PdAu3Sn6 (P3m1)

The starting structure is a calculated one, made by putting other elements into a structure from the Materials Project or the Crystallography Open Database and relaxing it with the learned potential PET-OMat.

How was it computed?
r2SCAN: meta-GGA DFT (our DFT code), gave the structure
PBEsol: plane-wave DFT (our DFT code), relaxed for itself
PET-OMat-S: machine-learned potential, relaxed for itself

Computing times, on virtual CPUs of a shared AMD EPYC server
Method | k-points | One run
r2SCAN (our DFT code) | 9×9×3 | 1.9 min on 1 CPU
r2SCAN (VASP) | 9×9×3 | not given
PBEsol (our DFT code) | 9×9×3 | 73 s on 1 CPU
HSE06 (our DFT code) | 9×9×3 | 90 s on 12 CPUs
PET-OMat-S | n/a | under 1 s on 1 CPU
One run is the wall time to compute the 10-atom cell from scratch, at fixed geometry with those k-points, plus any analysis of its bands, orbitals and charges, which differs between methods.

The density of states is a broadened average over interpolated bands, and can be 20% or more from the value at the Fermi level itself.

What does the calculation predict?
Formation energy (eV/atom): r2SCAN gives −0.165, PBEsol gives −0.260, PET-OMat-S gives −0.233
Volume per atom (Å³): r2SCAN gives 23.62, PBEsol gives 23.17, PET-OMat-S gives 24.32
Bulk modulus (GPa): PBEsol gives 86, PET-OMat-S gives 67
Density of states at E_F (states/eV per atom): r2SCAN gives 0.40, PBEsol gives 0.42
Shear modulus (GPa): PBEsol gives 19, PET-OMat-S gives 11

It has no band gap in r2SCAN. It has none in HSE06 either.

What is known of its stability?
At 0 K, PBEsol finds no imaginary vibration at the zone centre, though PET-OMat-S finds a vibration that is very soft or unstable.

Where are the atoms?
The crystal is trigonal (P3m1). Its primitive cell in extended XYZ format, in Å:
10
Lattice="4.5386 0 0 -2.2693 -3.9305 0 0 0 -13.2408" pbc="T T T"
Pd 0 0 -0.006
Sn 0 0 -7.56
Sn 0 0 -2.725
Sn 2.269 -1.31 -9.481
Sn 2.269 -1.31 -0.823
Sn 0 -2.62 -11.979
Sn 0 -2.62 -5.119
Au 0 0 -10.45
Au 2.269 -1.31 -6.586
Au 2.269 -1.31 -3.731